Relaxed structures: CaSe

A uniaxial stress strained CaSe along [110]. Positive strain is tensile. The atoms and the rest of the lattice relaxed, so that the only stress is the imposed one.

CaSe (Fm-3m), -0.75% uniaxial strain along [110], relaxed in PBE (GPAW):
{"group": "Immm", "cell": {"a": 4.185, "b": 4.229, "c": 5.968}, "sites": [["Ca", "2a", 0, 0, 0], ["Se", "2c", 0, 0, 0.5]]}

CaSe (Fm-3m), +0.75% uniaxial strain along [110], relaxed in PBE (GPAW):
{"group": "Immm", "cell": {"a": 4.205, "b": 4.248, "c": 5.958}, "sites": [["Ca", "2a", 0, 0, 0], ["Se", "2c", 0, 0, 0.5]]}

CaSe (Fm-3m), +1.5% uniaxial strain along [110], relaxed in PBE (GPAW):
{"group": "Immm", "cell": {"a": 4.194, "b": 4.28, "c": 5.952}, "sites": [["Ca", "2a", 0, 0, 0], ["Se", "2c", 0, 0, 0.5]]}

CaSe (Fm-3m), +1.5% uniaxial strain along [110], other dimensions held, relaxed in PBE (GPAW):
{"group": "Immm", "cell": {"a": 4.216, "b": 4.28, "c": 5.963}, "sites": [["Ca", "2a", 0, 0, 0], ["Se", "2c", 0, 0, 0.5]]}
